Monoclinic Ba4Si3Ge9 from first principles

This crystal was modelled from BaGe3 (I4/mmm) by replacing 25% of the Ge by Sn in an ordered pattern, then replacing Sn by Si.

PBEsol: plane-wave DFT (our DFT code), gave the structure
HSE06: hybrid DFT (our DFT code), at the PBEsol geometry
PET-MAD-S 1.6: machine-learned potential, relaxed for itself
HSE12s: hybrid DFT (our DFT code), at the PBEsol geometry

Computing times, on virtual CPUs of a shared Intel Xeon server
Method | k-points | One run
PBEsol (our DFT code) | 5×5×5 | 3 min on 2 CPUs
r2SCAN (GPAW) | 5×5×5 | not given
HSE06 (our DFT code) | 5×5×5 | 3 min on 12 CPUs
HSE12s (our DFT code) | 5×5×5 | 3.1 min on 12 CPUs
PET-MAD-S 1.6 | n/a | under 1 s on 1 CPU
One run is the wall time to compute the 16-atom cell from scratch, at fixed geometry with those k-points, plus any analysis of its bands, orbitals and charges, which differs between methods.

HSE06 tends to make a metal's bands too wide and its moments too large, so a GGA is often nearer to measurement. HSE12s tends to make a metal's bands too wide and its moments too large, so a GGA is often nearer to measurement. HSE12s is a refit of the screened hybrid HSE06, with more exact exchange of half the range. The density of states is a broadened average over interpolated bands, and can be 20% or more from the value at the Fermi level itself.

The crystal is monoclinic (Cm). Its primitive cell in POSCAR format:
Ba4Si3Ge9
1.0
4.8053 5.3542 -4.1948
4.8053 -5.3542 -4.1948
-8.3306 0 0.1761
Ge Si Ba
9 3 4
Direct
0.9994 0.3358 0.336
0.0026 0.6632 0.668
0.3358 0.9994 0.336
0.6632 0.0026 0.668
0.5715 0.5715 0.3444
0.4194 0.7748 0.9937
0.2256 0.2256 0.6529
0.7837 0.7837 0.3667
0.7748 0.4194 0.9937
0.4132 0.4132 0.6373
0.5859 0.2238 0.0016
0.2238 0.5859 0.0016
0.7492 0.2517 0.4999
0.2517 0.7492 0.4999
0.1786 0.1786 0.0032
0.8216 0.8216 0.9972

Property | Method and value
Formation energy (eV/atom) | PBEsol gives −0.348, PET-MAD-S 1.6 gives −0.297
Volume per atom (Å³) | PBEsol gives 22.82, PET-MAD-S 1.6 gives 24.79
Bulk modulus (GPa) | PET-MAD-S 1.6 gives 25
Density of states within 0.4 eV of E_F (states/eV per atom) | PBEsol gives 0.41, HSE06 gives 0.32, HSE12s gives 0.33

It has no band gap in PBEsol. It has none in HSE06 or HSE12s either.

At 0 K, PET-MAD-S 1.6 finds no imaginary vibration at the zone centre.